Relaxed structures: Cs2TlTiBr6

In Cs2TlTiBr6, one Br atom in 18 was replaced by Cl, Se or I. All runs used one cell of 30 atoms, in which the atoms and the lattice relaxed.

Cs2TlTiBr6 (I4/mmm), spin-polarized, relaxed in PBEsol:
{"group": "I4/mmm", "cell": {"a": 7.985, "c": 11.284}, "sites": [["Br", "4e", 0, 0, 0.2739], ["Br", "8h", 0.2264, 0.2264, 0.5], ["Cs", "4d", 0, 0.5, 0.25], ["Ti", "2b", 0, 0, 0.5], ["Tl", "2a", 0, 0, 0]]}

Cl substituting for Br in Cs2TlTiBr6 (I4/mmm), 1 in 18, spin-polarized, relaxed in PBEsol:
30
Lattice="0 -5.6494 -5.6494 0 -5.6494 5.6494 -16.791 5.6494 0" pbc="T T T"
Br -5.56 -5.649 -3.09
Br -11.267 0 -3.088
Cs -13.984 -2.825 -2.825
Cs -8.406 -2.825 -2.825
Cs -2.784 -2.825 -2.825
Br 0 -5.649 -2.562
Br -5.56 -8.74 0
Br 0 -8.211 0
Tl -16.684 -5.649 0
Cl -13.661 -5.649 0
Ti -11.3 -5.649 0
Br -8.734 -5.649 0
Tl -5.636 -5.649 0
Br -2.547 -5.649 0
Ti -0.004 -5.649 0
Br -11.267 -3.088 0
Br 0 -3.088 0
Br -5.56 -2.559 0
Br -14.25 0 0
Tl -11.176 0 0
Br -8.1 0 0
Ti -5.541 0 0
Br -2.997 0 0
Br -11.267 3.088 0
Br 0 -5.649 2.562
Cs -13.984 -2.825 2.825
Cs -8.406 -2.825 2.825
Cs -2.784 -2.825 2.825
Br -5.56 -5.649 3.09
Br -11.267 0 3.088

Cl substituting for Br in Cs2TlTiBr6 (I4/mmm), 1 in 18, spin-polarized, relaxed in PBE0:
30
Lattice="0 -5.8071 -5.8071 0 -5.8071 5.8071 -17.1123 5.8071 0" pbc="T T T"
Br -5.674 -5.807 -3.193
Br -11.48 0 -3.189
Cs -14.241 -2.904 -2.904
Cs -8.56 -2.904 -2.904
Cs -2.834 -2.904 -2.904
Br -17.107 0 -2.618
Br -5.674 -9 0
Tl -17.012 -5.807 0
Cl -13.877 -5.807 0
Ti -11.516 -5.807 0
Br -8.936 -5.807 0
Tl -5.753 -5.807 0
Br -2.542 -5.807 0
Ti 0 -5.807 0
Br -11.48 -3.189 0
Br -17.107 -2.618 0
Br -5.674 -2.614 0
Br -14.57 0 0
Tl -11.395 0 0
Br -8.215 0 0
Ti -5.662 0 0
Br -3.115 0 0
Br -17.107 2.618 0
Br -11.48 3.189 0
Br -17.107 0 2.618
Cs -14.241 -2.904 2.904
Cs -8.56 -2.904 2.904
Cs -2.834 -2.904 2.904
Br -5.674 -5.807 3.193
Br -11.48 0 3.189

Cl substituting for Br in Cs2TlTiBr6 (I4/mmm), 1 in 18, spin-polarized, relaxed in HSE06:
30
Lattice="0 -5.8094 -5.8094 0 -5.8094 5.8094 -17.1193 5.8094 0" pbc="T T T"
Br -5.676 -5.809 -3.195
Br -11.484 0 -3.191
Cs -14.248 -2.905 -2.905
Cs -8.564 -2.905 -2.905
Cs -2.836 -2.905 -2.905
Br -17.113 0 -2.619
Br -5.676 -9.004 0
Tl -17.02 -5.809 0
Cl -13.882 -5.809 0
Ti -11.52 -5.809 0
Br -8.939 -5.809 0
Tl -5.756 -5.809 0
Br -2.543 -5.809 0
Ti 0.001 -5.809 0
Br -11.484 -3.191 0
Br -17.113 -2.619 0
Br -5.676 -2.615 0
Br -14.576 0 0
Tl -11.4 0 0
Br -8.219 0 0
Ti -5.665 0 0
Br -3.117 0 0
Br -17.113 2.619 0
Br -11.484 3.191 0
Br -17.113 0 2.619
Cs -14.248 -2.905 2.905
Cs -8.564 -2.905 2.905
Cs -2.836 -2.905 2.905
Br -5.676 -5.809 3.195
Br -11.484 0 3.191

Se substituting for Br in Cs2TlTiBr6 (I4/mmm), 1 in 18, spin-polarized, relaxed in PBEsol:
30
Lattice="0 -5.6362 -5.6362 0 -5.6362 5.6362 -16.88 5.6362 0" pbc="T T T"
Br -5.595 -5.636 -3.087
Br -11.204 0 -3.086
Cs -14.034 -2.818 -2.818
Cs -8.438 -2.818 -2.818
Cs -2.806 -2.818 -2.818
Br -0.024 -5.636 -2.548
Br -5.595 -8.723 0
Br -0.024 -8.184 0
Tl -16.78 -5.636 0
Se -13.785 -5.636 0
Ti -11.494 -5.636 0
Br -8.748 -5.636 0
Tl -5.744 -5.636 0
Br -2.57 -5.636 0
Ti -0.042 -5.636 0
Br -11.204 -3.086 0
Br -0.024 -3.088 0
Br -5.595 -2.549 0
Br -14.359 0 0
Tl -11.267 0 0
Br -8.146 0 0
Ti -5.59 0 0
Br -3.065 0 0
Br -11.204 3.086 0
Br -0.024 -5.636 2.548
Cs -14.034 -2.818 2.818
Cs -8.438 -2.818 2.818
Cs -2.806 -2.818 2.818
Br -5.595 -5.636 3.087
Br -11.204 0 3.086

Se substituting for Br in Cs2TlTiBr6 (I4/mmm), 1 in 18, spin-polarized, relaxed in PBE0:
30
Lattice="0 -5.7866 -5.7866 0 -5.7866 5.7866 -17.2228 5.7866 0" pbc="T T T"
Br -5.712 -5.787 -3.18
Br -11.452 0 -3.224
Cs -14.474 -2.893 -2.893
Cs -8.479 -2.893 -2.893
Cs -2.894 -2.893 -2.893
Br -17.211 0 -2.609
Br -5.712 -8.967 0
Tl -17.149 -5.787 0
Se -13.998 -5.787 0
Ti -11.743 -5.787 0
Br -8.95 -5.787 0
Tl -5.876 -5.787 0
Br -2.552 -5.787 0
Ti -0.018 -5.787 0
Br -11.452 -3.224 0
Br -17.211 -2.609 0
Br -5.712 -2.607 0
Br -14.66 0 0
Tl -11.49 0 0
Br -8.281 0 0
Ti -5.714 0 0
Br -3.167 0 0
Br -17.211 2.609 0
Br -11.452 3.224 0
Br -17.211 0 2.609
Cs -14.474 -2.893 2.893
Cs -8.479 -2.893 2.893
Cs -2.894 -2.893 2.893
Br -5.712 -5.787 3.18
Br -11.452 0 3.224

Se substituting for Br in Cs2TlTiBr6 (I4/mmm), 1 in 18, spin-polarized, relaxed in HSE06:
30
Lattice="0 -5.7891 -5.7891 0 -5.7891 5.7891 -17.2272 5.7891 0" pbc="T T T"
Br -5.714 -5.789 -3.182
Br -11.455 0 -3.226
Cs -14.478 -2.895 -2.895
Cs -8.481 -2.895 -2.895
Cs -2.893 -2.895 -2.895
Br -17.216 0 -2.61
Br -5.714 -8.971 0
Tl -17.149 -5.789 0
Se -14.002 -5.789 0
Ti -11.744 -5.789 0
Br -8.953 -5.789 0
Tl -5.877 -5.789 0
Br -2.553 -5.789 0
Ti -0.019 -5.789 0
Br -11.455 -3.226 0
Br -17.216 -2.61 0
Br -5.714 -2.607 0
Br -14.664 0 0
Tl -11.493 0 0
Br -8.283 0 0
Ti -5.714 0 0
Br -3.168 0 0
Br -17.216 2.61 0
Br -11.455 3.226 0
Br -17.216 0 2.61
Cs -14.478 -2.895 2.895
Cs -8.481 -2.895 2.895
Cs -2.893 -2.895 2.895
Br -5.714 -5.789 3.182
Br -11.455 0 3.226

I substituting for Br in Cs2TlTiBr6 (I4/mmm), 1 in 18, spin-polarized, relaxed in PBEsol:
30
Lattice="0 -5.645 -5.645 0 -5.645 5.645 -17.1555 5.645 0" pbc="T T T"
Br -5.758 -5.645 -3.09
Br -11.293 0 -3.094
Cs -14.426 -2.822 -2.823
Cs -8.547 -2.822 -2.823
Cs -2.917 -2.823 -2.823
Br -0.007 -5.645 -2.555
Br -5.758 -8.735 0
Br -0.007 -8.2 0
I -14.075 -5.645 0
Ti -11.27 -5.645 0
Br -8.724 -5.645 0
Tl -5.665 -5.645 0
Br -2.559 -5.645 0
Ti -0.002 -5.645 0
Br -11.293 -3.094 0
Br -0.007 -3.09 0
Br -5.758 -2.555 0
Br -14.594 0 0
Tl -11.466 0 0
Br -8.332 0 0
Ti -5.79 0 0
Br -3.226 0 0
Tl -0.15 0 0
Br -11.293 3.094 0
Br -0.007 -5.645 2.555
Cs -14.426 -2.822 2.823
Cs -8.547 -2.822 2.823
Cs -2.917 -2.823 2.823
Br -5.758 -5.645 3.09
Br -11.293 0 3.094
